Crystal record: HgSnNP (P-6m2)

HgSnNP was modelled from HgSiNP (P-6m2; itself made from BN by substitution) by replacing Si by Sn.

We optimised the atoms and lattice with plane-wave rev-vdW-DF2 in VASP, keeping the symmetry.

Computing times, on virtual CPUs of a shared server
Method | k-points | One run
rev-vdW-DF2 (VASP) | 11×11×6 | 1.9 min on 1 CPU
r2SCAN+rVV10 (VASP) | 11×11×6 | 3.2 min on 1 CPU
One run is the wall time to compute the 4-atom cell from scratch, at fixed geometry with those k-points, plus any analysis of its bands, orbitals and charges, which differs between methods.

The cell's proportions changed by 42% as it relaxed. A machine-learned potential finds that this structure, once disturbed, distorts and gains at least 851 meV per atom. The density of states is a broadened average over interpolated bands, and can be 20% or more from the value at the Fermi level itself. The formation energy's elemental references include orthorhombic P. The Fermi velocity is from interpolated bands, which at times puts it 10 to 20% too low.

The crystal is hexagonal (P-6m2). Its primitive cell in JSON:
{"lattice_angstrom": [[4.3373, 0.0, 0.0], [-2.1686, 3.7562, 0.0], [0.0, 0.0, 5.1999]], "species": ["N", "Sn", "P", "Hg"], "fractional": [[0.6667, 0.3333, 0.5], [0.0, 0.0, 0.0], [0.3333, 0.6667, 0.0], [0.3333, 0.6667, 0.5]]}

Property | rev-vdW-DF2
Formation energy (eV/atom) | 1.229
Volume per atom (Å³) | 21.18
Density of states at E_F (states/eV per atom) | 0.72
Mean Fermi velocity (10⁵ m/s) | 3.6

It has no band gap in rev-vdW-DF2.

In rev-vdW-DF2 it is unstable against its elements.